Relaxed structures: Ba3As

Films of Ba3As with (11-20) faces were cut to different thicknesses. Each has the bulk's composition, and bare surfaces. The in-plane lattice was held at the bulk's, and all atoms relaxed.

Ba3As (R-3m), relaxed in PBEsol (VASP):
{"group": "R-3m", "cell": {"a": 4.606, "c": 35.045}, "sites": [["As", "3b", 0, 0, 0.5], ["Ba", "3a", 0, 0, 0], ["Ba", "6c", 0, 0, 0.2169]]}

The (11-20) surface of Ba3As (R-3m), 4.6 Å film, relaxed in r2SCAN (VASP):
8
Lattice="12.4506 0.0244 0 -1.8052 7.974 0 0 0 15.3002" pbc="T T F"
Ba -0.903 3.987 6.395
Ba 3.887 1.915 6.563
Ba 6.758 6.083 6.563
As 6.225 0.012 7.005
As 5.323 3.999 8.296
Ba 7.661 2.096 8.737
Ba 2.985 5.902 8.737
Ba 0 0 8.905

The (11-20) surface of Ba3As (R-3m), 4.6 Å film, relaxed in PBEsol (VASP):
8
Lattice="11.979 -0.0149 0 -1.7616 7.7814 0 0 0 15.3002" pbc="T T F"
Ba -0.881 3.891 6.409
Ba 3.673 1.869 6.538
Ba 6.544 5.898 6.538
As 5.989 -0.007 6.999
As 5.109 3.883 8.301
Ba 7.425 2.007 8.762
Ba 2.792 5.759 8.762
Ba 0 0 8.891

The (11-20) surface of Ba3As (R-3m), 6.9 Å film, relaxed in r2SCAN (VASP):
12
Lattice="12.4506 0.0244 0 -1.8052 7.974 0 0 0 17.6003" pbc="T T F"
As 6.225 0.012 6.547
Ba 3.975 2.076 6.589
Ba -0.903 3.987 6.635
Ba 6.67 5.923 6.589
Ba 0 0 8.8
Ba 7.699 1.74 8.8
As 5.323 3.999 8.8
Ba 2.947 6.258 8.8
Ba 3.975 2.076 11.011
Ba -0.903 3.987 10.966
Ba 6.67 5.923 11.011
As 6.225 0.012 11.054

The (11-20) surface of Ba3As (R-3m), 6.9 Å film, relaxed in PBEsol (VASP):
12
Lattice="11.979 -0.0149 0 -1.7616 7.7814 0 0 0 17.6003" pbc="T T F"
As 5.989 -0.007 6.588
Ba 3.754 2.033 6.612
Ba 6.463 5.733 6.612
Ba -0.881 3.891 6.694
Ba 0 0 8.8
Ba 7.468 1.677 8.8
As 5.109 3.883 8.8
Ba 2.749 6.089 8.8
Ba -0.881 3.891 10.906
As 5.989 -0.007 11.013
Ba 3.754 2.033 10.988
Ba 6.463 5.733 10.988

The (11-20) surface of Ba3As (R-3m), 9.2 Å film, relaxed in r2SCAN (VASP):
16
Lattice="12.4506 0.0244 0 -1.8052 7.974 0 0 0 19.9005" pbc="T T F"
Ba 3.958 2.062 6.499
Ba -0.903 3.987 6.515
Ba 6.687 5.936 6.499
As 6.225 0.012 6.635
As 5.323 3.999 8.576
Ba 7.653 1.769 8.838
Ba 2.992 6.23 8.838
Ba 0 0 8.976
Ba -0.903 3.987 10.925
Ba 3.895 2.243 11.062
Ba 6.75 5.756 11.062
As 6.225 0.012 11.324
As 5.323 3.999 13.265
Ba 0 0 13.385
Ba 7.59 1.949 13.402
Ba 3.055 6.049 13.402

The (11-20) surface of Ba3As (R-3m), 9.2 Å film, relaxed in PBEsol (VASP):
16
Lattice="11.979 -0.0149 0 -1.7616 7.7814 0 0 0 19.9005" pbc="T T F"
Ba 3.742 2.014 6.533
Ba 6.475 5.753 6.533
Ba -0.881 3.891 6.626
As 5.989 -0.007 6.726
As 5.109 3.883 8.597
Ba 7.43 1.713 8.885
Ba 2.787 6.054 8.885
Ba 0 0 9.006
Ba -0.881 3.891 10.894
Ba 3.668 2.163 11.016
Ba 6.549 5.604 11.016
As 5.989 -0.007 11.304
As 5.109 3.883 13.175
Ba 0 0 13.275
Ba 7.356 1.862 13.368
Ba 2.861 5.905 13.368
